Cubic MoSnO4 from first principles

MoSnO4 was derived from WSnO4 (P213) by replacing W by Mo.

The DFT code relaxed the cell in r2SCAN, with the DFT code's soft PAW datasets, plane waves to 500 eV, Gaussian smearing of 0.1 eV. A copy was also relaxed with the hybrid HSE06 and PBEsol.

Computing times, on virtual CPUs of a shared Intel Xeon server
Method | k-points | One run
r2SCAN | 4×4×4 | 1.7 min on 1 CPU
PBEsol | 4×4×4 | 62 s on 1 CPU
r2SCAN+rVV10 | 4×4×4 | 58 s on 2 CPUs
HSE06 | 4×4×4 | 1.7 min on 8 CPUs
One run is the wall time to compute the 24-atom cell from scratch, at fixed geometry with those k-points, plus any analysis of its bands, orbitals and charges, which differs between methods.

Property | Method and value
Band gap (eV) | r2SCAN gives 3.23, HSE06 gives 4.30, PBEsol gives 2.97
Formation energy (eV/atom) | r2SCAN gives −1.892, HSE06 gives −1.737, PBEsol gives −1.803
Volume per atom (Å³) | r2SCAN gives 16.41, HSE06 gives 17.96, PBEsol gives 16.04
Bulk modulus (GPa) | PBEsol gives 20

In r2SCAN the gap is nearly direct; the valence edge is mainly Sn s and O p; the conduction edge is mainly Mo d and O p.

The measured lattice constant a is 7.263 Å (Hayashi et al., 2016), while r2SCAN gives 7.331 Å. The measured highest zone-centre phonon is 911 cm⁻¹ (Zheng et al., 2020; on nanostructures), while r2SCAN gives 933 cm⁻¹.

At 0 K, r2SCAN finds no imaginary vibration at the zone centre, though the machine-learned potential CHGNet 0.3.0 finds it unstable, with imaginary vibration at the zone centre (down to 37i cm⁻¹).

{"space_group": "P213 (No. 198)", "abc_angstrom": [7.331, 7.331, 7.331], "angles": [90, 90, 90], "sites": [["O", "4a", 0.1978, 0.3022, 0.6978], ["O", "12b", 0.048, 0.3646, 0.2768], ["Sn", "4a", 0.3372, 0.3372, 0.3372], ["Mo", "4a", 0.1647, 0.8353, 0.3353]]}